Relaxed structures: La2Rh2In3

The amount of Ga in La2Rh2In3 was varied, by putting it in place of one In atom (next to 2 In, 6 La and 4 Rh) in cells of 28 and 14 atoms. In each cell the atoms and the lattice relaxed.

La2Rh2In3 (C2/m), relaxed in HISS (our DFT code):
{"group": "C2/m", "cell": {"a": 10.281, "b": 4.489, "c": 7.663, "beta": 113.01}, "sites": [["In", "2a", 0, 0, 0], ["In", "4i", 0.1371, 0, 0.445], ["La", "4i", 0.1409, 0.5, 0.78], ["Rh", "4i", 0.1292, 0.5, 0.2075]]}

La2Rh2In3 (C2/m), relaxed in HSE06 (our DFT code):
{"group": "C2/m", "cell": {"a": 10.285, "b": 4.501, "c": 7.662, "beta": 112.86}, "sites": [["In", "2a", 0, 0, 0], ["In", "4i", 0.1363, 0, 0.4453], ["La", "4i", 0.141, 0.5, 0.7807], ["Rh", "4i", 0.1294, 0.5, 0.207]]}

La2Rh2In3 (C2/m), relaxed in optB88-vdW (CP2K):
{"group": "C2/m", "cell": {"a": 10.508, "b": 4.48, "c": 7.733, "beta": 112.44}, "sites": [["In", "2a", 0, 0, 0], ["In", "4i", 0.1327, 0, 0.4449], ["La", "4i", 0.1446, 0.5, 0.7846], ["Rh", "4i", 0.1402, 0.5, 0.2035]]}

Ga substituting for In (next to 2 In, 6 La and 4 Rh) in La2Rh2In3 (C2/m), 8.33% Ga, relaxed in r2SCAN (our DFT code):
{"group": "C2/m", "cell": {"a": 15.359, "b": 8.909, "c": 10.33, "beta": 113.34}, "sites": [["Ga", "2a", 0, 0, 0], ["In", "2b", 0, 0.5, 0], ["In", "4h", 0, 0.2477, 0.5], ["In", "4i", 0.2193, 0.5, 0.1333], ["In", "4i", 0.2218, 0, 0.1342], ["In", "8j", 0.2245, 0.2491, 0.6384], ["La", "4i", 0.1087, 0, 0.3533], ["La", "4i", 0.1091, 0.5, 0.3605], ["La", "8j", 0.1085, 0.2492, 0.8571], ["Rh", "4i", 0.1044, 0.5, 0.6291], ["Rh", "4i", 0.1057, 0, 0.6343], ["Rh", "8j", 0.0972, 0.2371, 0.1256]]}

Ga substituting for In (next to 2 In, 6 La and 4 Rh) in La2Rh2In3 (C2/m), 8.33% Ga, relaxed in PBEsol (our DFT code):
{"group": "C2/m", "cell": {"a": 15.13, "b": 8.813, "c": 10.229, "beta": 113.08}, "sites": [["Ga", "2a", 0, 0, 0], ["In", "2b", 0, 0.5, 0], ["In", "4h", 0, 0.2484, 0.5], ["In", "4i", 0.2193, 0.5, 0.1318], ["In", "4i", 0.2217, 0, 0.132], ["In", "8j", 0.2244, 0.2496, 0.6362], ["La", "4i", 0.108, 0, 0.3522], ["La", "4i", 0.1086, 0.5, 0.3586], ["La", "8j", 0.1082, 0.2483, 0.856], ["Rh", "4i", 0.1034, 0.5, 0.6317], ["Rh", "4i", 0.1046, 0, 0.6349], ["Rh", "8j", 0.0967, 0.2387, 0.1271]]}

Ga substituting for In (next to 2 In, 6 La and 4 Rh) in La2Rh2In3 (C2/m), 8.33% Ga, relaxed in HISS (our DFT code):
{"group": "C2/m", "cell": {"a": 15.353, "b": 8.876, "c": 10.309, "beta": 113.52}, "sites": [["Ga", "2a", 0, 0, 0], ["In", "2b", 0, 0.5, 0], ["In", "4h", 0, 0.2475, 0.5], ["In", "4i", 0.2198, 0.5, 0.1345], ["In", "4i", 0.2213, 0, 0.1349], ["In", "8j", 0.2243, 0.2491, 0.6397], ["La", "4i", 0.11, 0.5, 0.3611], ["La", "4i", 0.11, 0, 0.3538], ["La", "8j", 0.1087, 0.2513, 0.8574], ["Rh", "4i", 0.104, 0.5, 0.6289], ["Rh", "4i", 0.1054, 0, 0.6339], ["Rh", "8j", 0.0964, 0.236, 0.1265]]}

Ga substituting for In (next to 2 In, 6 La and 4 Rh) in La2Rh2In3 (C2/m), 8.33% Ga, relaxed in HSE06 (our DFT code):
{"group": "C2/m", "cell": {"a": 15.346, "b": 8.9, "c": 10.312, "beta": 113.36}, "sites": [["Ga", "2a", 0, 0, 0], ["In", "2b", 0, 0.5, 0], ["In", "4h", 0, 0.2474, 0.5], ["In", "4i", 0.2199, 0.5, 0.1337], ["In", "4i", 0.2215, 0, 0.1341], ["In", "8j", 0.2243, 0.2491, 0.6386], ["La", "4i", 0.1095, 0.5, 0.3607], ["La", "4i", 0.1096, 0, 0.3534], ["La", "8j", 0.1085, 0.251, 0.8572], ["Rh", "4i", 0.1037, 0.5, 0.629], ["Rh", "4i", 0.105, 0, 0.6346], ["Rh", "8j", 0.0962, 0.2361, 0.1268]]}

Ga substituting for In (next to 2 In, 6 La and 4 Rh) in La2Rh2In3 (C2/m), 8.33% Ga, relaxed in optB88-vdW (CP2K):
{"group": "C2/m", "cell": {"a": 15.51, "b": 8.874, "c": 10.518, "beta": 113.05}, "sites": [["Ga", "2a", 0, 0, 0], ["In", "2b", 0, 0.5, 0], ["In", "4h", 0, 0.2484, 0.5], ["In", "4i", 0.2193, 0.5, 0.1307], ["In", "4i", 0.2212, 0, 0.1309], ["In", "8j", 0.2245, 0.2497, 0.635], ["La", "4i", 0.1069, 0, 0.3519], ["La", "4i", 0.1071, 0.5, 0.3564], ["La", "8j", 0.1079, 0.249, 0.8551], ["Rh", "4i", 0.1026, 0.5, 0.6394], ["Rh", "4i", 0.1036, 0, 0.643], ["Rh", "8j", 0.0952, 0.2376, 0.1339]]}

Ga substituting for In (next to 2 In, 6 La and 4 Rh) in La2Rh2In3 (C2/m), 16.7% Ga, relaxed in r2SCAN (our DFT code):
14
Lattice="5.1689 -2.2018 -0.0673 2.1606 2.21 6.9932 -5.1779 -6.6265 0.0664" pbc="T T T"
In -0.005 -4.414 0
Ga 0 0 0
Rh 0.696 -6.743 1.359
Rh 0.742 -2.1 1.38
La -2.182 -6.62 1.539
La 3.058 -4.402 1.473
In 0.067 -4.419 3.104
In 5.23 -2.201 3.075
In -3.078 -4.417 3.917
In 2.085 -2.2 3.888
La -0.906 -2.217 5.519
La 4.333 0.002 5.453
Rh 1.41 -4.518 5.612
Rh 1.455 0.124 5.634

Ga substituting for In (next to 2 In, 6 La and 4 Rh) in La2Rh2In3 (C2/m), 16.7% Ga, relaxed in PBEsol (our DFT code):
14
Lattice="5.119 -2.1788 -0.0504 2.1608 2.1852 6.9142 -5.1258 -6.5521 0.0494" pbc="T T T"
In -0.003 -4.365 -0.001
Ga 0 0 0
Rh 0.715 -6.655 1.339
Rh 0.749 -2.087 1.36
La -2.159 -6.557 1.509
La 3.022 -4.345 1.461
In 0.059 -4.371 3.063
In 5.167 -2.177 3.053
In -3.013 -4.369 3.86
In 2.095 -2.174 3.85
La 4.313 0.011 5.404
La -0.868 -2.2 5.452
Rh 1.405 -4.459 5.553
Rh 1.439 0.109 5.574

Ga substituting for In (next to 2 In, 6 La and 4 Rh) in La2Rh2In3 (C2/m), 16.7% Ga, relaxed in HISS (our DFT code):
14
Lattice="5.1513 -2.1981 -0.075 2.1401 2.2 6.9848 -5.1545 -6.6016 0.0759" pbc="T T T"
In -0.002 -4.4 0
Ga 0 0 0
Rh 0.699 -6.721 1.355
Rh 0.75 -2.085 1.369
La -2.172 -6.591 1.549
La 3.051 -4.404 1.474
In 0.075 -4.402 3.107
In 5.22 -2.198 3.059
In -3.083 -4.401 3.927
In 2.062 -2.197 3.879
La 4.309 -0.009 5.437
La -0.914 -2.196 5.512
Rh 1.387 -4.515 5.617
Rh 1.438 0.121 5.63

Ga substituting for In (next to 2 In, 6 La and 4 Rh) in La2Rh2In3 (C2/m), 16.7% Ga, relaxed in HSE06 (our DFT code):
14
Lattice="5.1538 -2.1993 -0.0683 2.1527 2.2068 6.9948 -5.163 -6.6194 0.0684" pbc="T T T"
In -0.005 -4.409 0
Ga 0 0 0
Rh 0.702 -6.735 1.354
Rh 0.753 -2.093 1.369
La -2.176 -6.606 1.542
La 3.051 -4.407 1.475
In 0.066 -4.412 3.111
In 5.216 -2.2 3.07
In -3.073 -4.412 3.925
In 2.078 -2.2 3.884
La -0.908 -2.204 5.52
La 4.319 -0.006 5.453
Rh 1.39 -4.519 5.626
Rh 1.442 0.123 5.641

Ga substituting for In (next to 2 In, 6 La and 4 Rh) in La2Rh2In3 (C2/m), 16.7% Ga, relaxed in optB88-vdW (CP2K):
14
Lattice="5.2605 -2.1946 -0.051 2.2226 2.2036 7.0912 -5.2702 -6.6058 0.0495" pbc="T T T"
In -0.005 -4.4 -0.001
Ga 0 0 0
Rh 0.813 -6.715 1.353
Rh 0.841 -2.096 1.372
La -2.216 -6.605 1.537
La 3.089 -4.387 1.496
In 0.046 -4.401 3.147
In 5.305 -2.192 3.125
In 2.167 -2.195 3.943
In -3.092 -4.404 3.964
La -0.876 -2.209 5.594
La 4.429 0.008 5.553
Rh 1.372 -4.501 5.718
Rh 1.4 0.118 5.737
